Relaxed structures: Na2O

In Na2O, a fraction x of the Na atoms was replaced by K. Every composition used one cell of 12 atoms with 8 of these sites, and the atoms and the lattice relaxed.

Na2O (P-3m1), relaxed in r2SCAN (GPAW):
{"group": "P-3m1", "cell": {"a": 3.661, "c": 4.764}, "sites": [["Na", "2d", "1/3", "2/3", 0.1864], ["O", "1a", 0, 0, 0]]}

Na2O (P-3m1), relaxed in B3PW91 (VASP):
{"group": "P-3m1", "cell": {"a": 3.68, "c": 5.257}, "sites": [["Na", "2d", "1/3", "2/3", 0.167], ["O", "1a", 0, 0, 0]]}

KNa7O4 (P3m1), relaxed in HSE06 (our DFT code):
{"group": "P3m1", "cell": {"a": 7.396, "c": 5.187}, "sites": [["K", "1c", "2/3", "1/3", 0.0597], ["Na", "1a", 0, 0, 0.6091], ["Na", "3d", 0.1631, 0.3263, 0.9549], ["Na", "3d", 0.5006, 0.0011, 0.64], ["O", "1b", "1/3", "2/3", 0.8177], ["O", "3d", 0.3275, 0.1638, 0.7798]]}

KNa7O4 (P3m1), relaxed in B3PW91 (VASP):
{"group": "P3m1", "cell": {"a": 7.444, "c": 5.315}, "sites": [["K", "1a", 0, 0, 0.9459], ["Na", "1c", "2/3", "1/3", 0.3859], ["Na", "3d", 0.1658, 0.3315, 0.3578], ["Na", "3d", 0.5031, 0.0062, 0.0479], ["O", "1b", "1/3", "2/3", 0.1853], ["O", "3d", 0.339, 0.1695, 0.2183]]}

KNaO (P3m1), relaxed in PBEsol (our DFT code) (doubtful):
{"group": "P3m1", "cell": {"a": 3.823, "c": 4.729}, "sites": [["K", "1b", "1/3", "2/3", 0.0439], ["Na", "1c", "2/3", "1/3", 0.6143], ["O", "1a", 0, 0, 0.7444]]}

KNaO (P3m1), relaxed in r2SCAN (GPAW) (doubtful: it relaxed to a cell whose proportions differ from the given one's by over 8%):
{"group": "P3m1", "cell": {"a": 3.849, "c": 4.309}, "sites": [["K", "1c", "2/3", "1/3", 0.9219], ["Na", "1b", "1/3", "2/3", 0.3882], ["O", "1a", 0, 0, 0.2872]]}

KNaO (P3m1), relaxed in HSE06 (our DFT code):
{"group": "P3m1", "cell": {"a": 3.843, "c": 4.538}, "sites": [["K", "1c", "2/3", "1/3", 0.9414], ["Na", "1b", "1/3", "2/3", 0.3848], ["O", "1a", 0, 0, 0.2711]]}

KNaO (P3m1), relaxed in B3PW91 (VASP):
{"group": "P3m1", "cell": {"a": 3.866, "c": 4.757}, "sites": [["K", "1c", "2/3", "1/3", 0.9556], ["Na", "1b", "1/3", "2/3", 0.3817], ["O", "1a", 0, 0, 0.26]]}

K3NaO2 (P-3m1), relaxed in r2SCAN (GPAW) (doubtful: it relaxed to a cell whose proportions differ from the given one's by over 8%):
{"group": "P-3m1", "cell": {"a": 7.905, "c": 5.432}, "sites": [["K", "6i", 0.1643, 0.3286, 0.2725], ["Na", "2d", "1/3", "2/3", 0.6165], ["O", "1b", 0, 0, 0.5], ["O", "3f", 0, 0.5, 0.5]]}

K3NaO2 (P-3m1), relaxed in HSE06 (our DFT code):
{"group": "P-3m1", "cell": {"a": 7.916, "c": 6.088}, "sites": [["K", "6i", 0.1636, 0.3272, 0.7981], ["Na", "2d", "1/3", "2/3", 0.1033], ["O", "1a", 0, 0, 0], ["O", "3e", 0, 0.5, 0]]}

K3NaO2 (P-3m1), relaxed in B3PW91 (VASP):
{"group": "P-3m1", "cell": {"a": 7.96, "c": 6.529}, "sites": [["K", "6i", 0.1634, 0.3269, 0.811], ["Na", "2d", "1/3", "2/3", 0.0977], ["O", "1a", 0, 0, 0], ["O", "3e", 0, 0.5, 0]]}

K2O (P-3m1), relaxed in PBEsol (our DFT code) (doubtful):
{"group": "P-3m1", "cell": {"a": 4.058, "c": 6.282}, "sites": [["K", "2d", "1/3", "2/3", 0.182], ["O", "1a", 0, 0, 0]]}

K2O (P-3m1), relaxed in r2SCAN (GPAW) (doubtful: it relaxed to a cell whose proportions differ from the given one's by over 8%):
{"group": "P-3m1", "cell": {"a": 4.109, "c": 5.575}, "sites": [["K", "2d", "1/3", "2/3", 0.7021], ["O", "1b", 0, 0, 0.5]]}

K2O (P-3m1), relaxed in HSE06 (our DFT code):
{"group": "P-3m1", "cell": {"a": 4.118, "c": 6.334}, "sites": [["K", "2d", "1/3", "2/3", 0.6773], ["O", "1b", 0, 0, 0.5]]}

K2O (P-3m1), relaxed in B3PW91 (VASP):
{"group": "P-3m1", "cell": {"a": 4.14, "c": 6.809}, "sites": [["K", "2d", "1/3", "2/3", 0.6661], ["O", "1b", 0, 0, 0.5]]}
